Relaxed structures: In2TeS

Hydrostatic pressure was applied to In2TeS. The atoms and the lattice relaxed at each pressure.

In2TeS (Fmmm), at 1 GPa, relaxed in PBEsol (VASP):
{"group": "Fmmm", "cell": {"a": 6.885, "b": 11.164, "c": 11.193}, "sites": [["In", "8f", 0.25, 0.25, 0.25], ["In", "8g", 0.2339, 0, 0], ["S", "8i", 0, 0, 0.1718], ["Te", "8h", 0, 0.1906, 0.5]]}

In2TeS (Fmmm), at 2 GPa, relaxed in PBEsol (VASP):
{"group": "Fmmm", "cell": {"a": 6.889, "b": 10.927, "c": 11.021}, "sites": [["In", "8f", 0.25, 0.25, 0.25], ["In", "8g", 0.2335, 0, 0], ["S", "8h", 0, 0.1764, 0], ["Te", "8i", 0, 0, 0.3075]]}

In2TeS (Fmmm), at 4 GPa, relaxed in PBEsol (VASP):
{"group": "Fmmm", "cell": {"a": 6.847, "b": 10.668, "c": 10.808}, "sites": [["In", "8f", 0.25, 0.25, 0.25], ["In", "8g", 0.2332, 0, 0], ["S", "8h", 0, 0.1816, 0], ["Te", "8i", 0, 0, 0.304]]}
